Monoclinic SrCaCo4As4 from first principles

SrCaCo4As4 was modelled from SrCaNi4As4 (C2/m; itself made from SrNi2As2 by substitution) by replacing Ni by Co.

How was it computed?
The geometry is from PBEsol (VASP, 450 eV cutoff) under symmetry constraints. Values from the machine-learned potential SevenNet-0 follow a separate relaxation.

Computing times, on virtual CPUs of a shared server
Method | k-points | One run
PBEsol (VASP) | 8×8×4 | 3.4 min on 12 CPUs
SevenNet-0 | n/a | under 1 s on 1 CPU
One run is the wall time to compute the 10-atom cell from scratch, at fixed geometry with those k-points, plus any analysis of its bands, orbitals and charges, which differs between methods.

The density of states is a broadened average over interpolated bands, and can be 20% or more from the value at the Fermi level itself. Bulk SrCaCo4As4 was computed with parallel spins. At its relaxed geometry under PBEsol, one antiparallel start ends about 45 meV per magnetic atom higher, and no other order was tried.

Where are the atoms?
Monoclinic, C2/m (No. 12), with a = 11.186 Å, b = 3.973 Å, c = 7.942 Å, β = 110.8°
Ca 2a (0, 0, 0)
Co 4i (3/4, 0, 0.123), 4i (0.2498, 0, 0.373)
As 4i (0.6392, 0, 0.318), 4i (0.3627, 0, 0.179)
Sr 2c (0, 0, 1/2)

What does the calculation predict?
Property | PBEsol | SevenNet-0
Formation energy (eV/atom) | −0.640 | −0.625
Spin moment per atom (μB) | 0.25 | n/a
Volume per atom (Å³) | 16.50 | 17.72
Bulk modulus (GPa) | n/a | 73
Density of states at E_F (states/eV per atom) | 0.62 | n/a

It has no band gap in PBEsol, and the states at the Fermi level are mainly Co d.

What is known of its stability?
At 0 K, SevenNet-0 finds no imaginary vibration in a supercell of 80 atoms.